Au2In4Bi (I4mm)

This crystal was modelled from Au2In4Sn (Fmm2; itself made from In by substitution) by replacing Sn by Bi.

Method
The geometry is from r2SCAN (VASP, 450 eV cutoff) under symmetry constraints. Values from PBEsol (VASP) and the machine-learned potential PET-OMAD-S follow a separate relaxation.

Computing times, on virtual CPUs of a shared Intel Xeon server
Method | k-points | One run
r2SCAN (VASP) | 11×11×11 | 5.4 min on 8 CPUs
PBEsol (VASP) | 11×11×11 | 2.2 min on 4 CPUs
OFR2 (VASP) | 11×11×11 | 4.4 min on 8 CPUs
PET-OMAD-S | n/a | under 1 s on 1 CPU
One run is the wall time to compute the 7-atom cell from scratch, at fixed geometry with those k-points, plus any analysis of its bands, orbitals and charges, which differs between methods.

A machine-learned potential finds that this structure, once disturbed, distorts and gains at least 26 meV per atom. The density of states is a broadened average over interpolated bands, and can be 20% or more from the value at the Fermi level itself.

Structure
{"space_group": "I4mm (No. 107)", "abc_angstrom": [3.324, 3.324, 30.534], "angles": [90, 90, 90], "sites": [["In", "2a", 0, 0, 0.0089], ["In", "2a", 0, 0, 0.4282], ["In", "2a", 0, 0, 0.8468], ["In", "2a", 0, 0, 0.7263], ["Bi", "2a", 0, 0, 0.1365], ["Au", "2a", 0, 0, 0.2877], ["Au", "2a", 0, 0, 0.5656]]}

Properties
Formation energy (eV/atom): r2SCAN gives −0.033, PBEsol gives −0.052, PET-OMAD-S gives −0.054
Volume per atom (Å³): r2SCAN gives 24.10, PBEsol gives 23.27, PET-OMAD-S gives 23.25
Density of states at E_F (states/eV per atom): r2SCAN gives 0.39, PBEsol gives 0.40

It has no band gap in r2SCAN.

Stability
At 0 K, PET-OMAD-S finds a vibration that is very soft or unstable.